Relaxed structures: HfSn4Se10

The amount of S in HfSn4Se10 was varied, by putting it in place of one Se atom (site 2 of 5) in cells of 60 and 15 atoms. In each cell the atoms and the lattice relaxed.

S substituting for Se (site 2 of 5) in HfSn4Se10 (P-3m1), 2.5% S, relaxed in HSE06+D3 (VASP):
{"group": "P3m1", "cell": {"a": 7.588, "c": 31.758}, "sites": [["Hf", "1b", "1/3", "2/3", 0.0005], ["Hf", "3d", 0.3304, 0.1652, 0.0007], ["S", "1a", 0, 0, 0.0427], ["Se", "1a", 0, 0, 0.2487], ["Se", "1a", 0, 0, 0.4491], ["Se", "1a", 0, 0, 0.6497], ["Se", "1a", 0, 0, 0.8501], ["Se", "1c", "2/3", "1/3", 0.15], ["Se", "1c", "2/3", "1/3", 0.3503], ["Se", "1c", "2/3", "1/3", 0.5509], ["Se", "1c", "2/3", "1/3", 0.7514], ["Se", "1c", "2/3", "1/3", 0.9526], ["Se", "3d", 0, 0.5, 0.8501], ["Se", "3d", 0.0006, 0.5003, 0.2486], ["Se", "3d", 0.1663, 0.3325, 0.1499], ["Se", "3d", 0.1666, 0.3333, 0.7514], ["Se", "3d", 0.1667, 0.3333, 0.5509], ["Se", "3d", 0.1667, 0.3333, 0.3503], ["Se", "3d", 0.1673, 0.3346, 0.9521], ["Se", "3d", 0.5, 0, 0.6497], ["Se", "3d", 0.5, 0, 0.4491], ["Se", "3d", 0.5002, 0.0003, 0.0488], ["Sn", "1b", "1/3", "2/3", 0.199], ["Sn", "1b", "1/3", "2/3", 0.3997], ["Sn", "1b", "1/3", "2/3", 0.6003], ["Sn", "1b", "1/3", "2/3", 0.8007], ["Sn", "3d", 0.3333, 0.1666, 0.1993], ["Sn", "3d", 0.3333, 0.1667, 0.3997], ["Sn", "3d", 0.3333, 0.1667, 0.6003], ["Sn", "3d", 0.3334, 0.1667, 0.8007]]}

S substituting for Se (site 2 of 5) in HfSn4Se10 (P-3m1), 2.5% S, relaxed in rVV10 (our DFT code):
{"group": "P3m1", "cell": {"a": 7.792, "c": 30.597}, "sites": [["Hf", "1b", "1/3", "2/3", 0.0006], ["Hf", "3d", 0.3299, 0.165, 0.0009], ["S", "1a", 0, 0, 0.0445], ["Se", "1a", 0, 0, 0.2535], ["Se", "1a", 0, 0, 0.4529], ["Se", "1a", 0, 0, 0.653], ["Se", "1a", 0, 0, 0.8526], ["Se", "1c", "2/3", "1/3", 0.1476], ["Se", "1c", "2/3", "1/3", 0.3468], ["Se", "1c", "2/3", "1/3", 0.547], ["Se", "1c", "2/3", "1/3", 0.7467], ["Se", "1c", "2/3", "1/3", 0.9506], ["Se", "3d", 0, 0.5, 0.8526], ["Se", "3d", 0.0014, 0.5007, 0.2531], ["Se", "3d", 0.1655, 0.3311, 0.1472], ["Se", "3d", 0.1666, 0.3332, 0.7467], ["Se", "3d", 0.1667, 0.3334, 0.547], ["Se", "3d", 0.1667, 0.3334, 0.3469], ["Se", "3d", 0.1674, 0.3347, 0.9499], ["Se", "3d", 0.5, 0, 0.653], ["Se", "3d", 0.5001, 0.0002, 0.4529], ["Se", "3d", 0.5002, 0.0003, 0.0511], ["Sn", "1b", "1/3", "2/3", 0.1995], ["Sn", "1b", "1/3", "2/3", 0.4], ["Sn", "1b", "1/3", "2/3", 0.6], ["Sn", "1b", "1/3", "2/3", 0.7997], ["Sn", "3d", 0.3332, 0.1666, 0.2004], ["Sn", "3d", 0.3333, 0.1666, 0.3999], ["Sn", "3d", 0.3333, "1/6", 0.6], ["Sn", "3d", 0.3334, 0.1667, 0.7997]]}

S substituting for Se (site 2 of 5) in HfSn4Se10 (P-3m1), 2.5% S, relaxed in r2SCAN+D3(BJ) (our DFT code):
{"group": "P3m1", "cell": {"a": 7.612, "c": 31.147}, "sites": [["Hf", "1b", "1/3", "2/3", 0.0005], ["Hf", "3d", 0.3304, 0.1652, 0.0008], ["S", "1a", 0, 0, 0.0439], ["Se", "1a", 0, 0, 0.2498], ["Se", "1a", 0, 0, 0.4503], ["Se", "1a", 0, 0, 0.6511], ["Se", "1a", 0, 0, 0.8517], ["Se", "1c", "2/3", "1/3", 0.1484], ["Se", "1c", "2/3", "1/3", 0.3488], ["Se", "1c", "2/3", "1/3", 0.5497], ["Se", "1c", "2/3", "1/3", 0.7503], ["Se", "1c", "2/3", "1/3", 0.9517], ["Se", "3d", 0.0009, 0.5004, 0.2496], ["Se", "3d", 0.166, 0.332, 0.1481], ["Se", "3d", 0.1666, 0.3333, 0.7503], ["Se", "3d", 0.1667, 0.3333, 0.5497], ["Se", "3d", 0.1667, 0.3334, 0.3488], ["Se", "3d", 0.1672, 0.3344, 0.9511], ["Se", "3d", 0.5, 0, 0.6511], ["Se", "3d", 0.5, 0, 0.8517], ["Se", "3d", 0.5, 0.0001, 0.4503], ["Se", "3d", 0.5001, 0.0002, 0.0498], ["Sn", "1b", "1/3", "2/3", 0.1985], ["Sn", "1b", "1/3", "2/3", 0.3996], ["Sn", "1b", "1/3", "2/3", 0.6004], ["Sn", "1b", "1/3", "2/3", 0.801], ["Sn", "3d", 0.3332, 0.1666, 0.199], ["Sn", "3d", 0.3333, 0.1667, 0.3995], ["Sn", "3d", 0.3333, 0.1667, 0.6004], ["Sn", "3d", 0.3334, 0.1667, 0.801]]}

S substituting for Se (site 2 of 5) in HfSn4Se10 (P-3m1), 10% S, relaxed in HSE06+D3 (VASP):
15
Lattice="3.7841 0 0 -1.8921 3.2771 0 0 0 31.6503" pbc="T T T"
Hf 0 0 0.103
S 0 2.185 1.435
Se 1.892 1.092 4.692
Sn 0 0 6.262
Se 0 2.185 7.833
Se 1.892 1.092 11.059
Sn 0 0 12.631
Se 0 2.185 14.202
Se 1.892 1.092 17.432
Sn 0 0 19.003
Se 0 2.185 20.575
Se 1.892 1.092 23.805
Sn 0 0 25.377
Se 0 2.185 26.947
Se 1.892 1.092 30.196

S substituting for Se (site 2 of 5) in HfSn4Se10 (P-3m1), 10% S, relaxed in rVV10 (our DFT code):
15
Lattice="3.884 0 0 -1.942 3.3636 0 0 0 30.5229" pbc="T T T"
Hf 0 0 0.118
S 0 2.242 1.438
Se 1.942 1.121 4.43
Sn 0 0 6.051
Se 0 2.242 7.675
Se 1.942 1.121 10.554
Sn 0 0 12.18
Se 0 2.242 13.805
Se 1.942 1.121 16.7
Sn 0 0 18.325
Se 0 2.242 19.951
Se 1.942 1.121 22.833
Sn 0 0 24.459
Se 0 2.242 26.081
Se 1.942 1.121 29.062

S substituting for Se (site 2 of 5) in HfSn4Se10 (P-3m1), 10% S, relaxed in r2SCAN+D3(BJ) (our DFT code):
15
Lattice="3.7959 0 0 -1.898 3.2874 0 0 0 31.0508" pbc="T T T"
Hf 0 0 0.114
S 0 2.192 1.448
Se 1.898 1.096 4.538
Sn 0 0 6.119
Se 0 2.192 7.702
Se 1.898 1.096 10.797
Sn 0 0 12.38
Se 0 2.192 13.963
Se 1.898 1.096 17.067
Sn 0 0 18.65
Se 0 2.192 20.233
Se 1.898 1.096 23.331
Sn 0 0 24.914
Se 0 2.192 26.496
Se 1.898 1.096 29.603

S substituting for Se (site 2 of 5) in HfSn4Se10 (P-3m1), 10% S, relaxed in LDA (VASP):
15
Lattice="3.7621 0 0 -1.8811 3.2581 0 0 0 29.6847" pbc="T T T"
Hf 0 0 0.096
S 0 2.172 1.41
Se 1.881 1.086 4.3
Sn 0 0 5.889
Se 0 2.172 7.483
Se 1.881 1.086 10.249
Sn 0 0 11.844
Se 0 2.172 13.437
Se 1.881 1.086 16.237
Sn 0 0 17.831
Se 0 2.172 19.425
Se 1.881 1.086 22.195
Sn 0 0 23.79
Se 0 2.172 25.38
Se 1.881 1.086 28.224
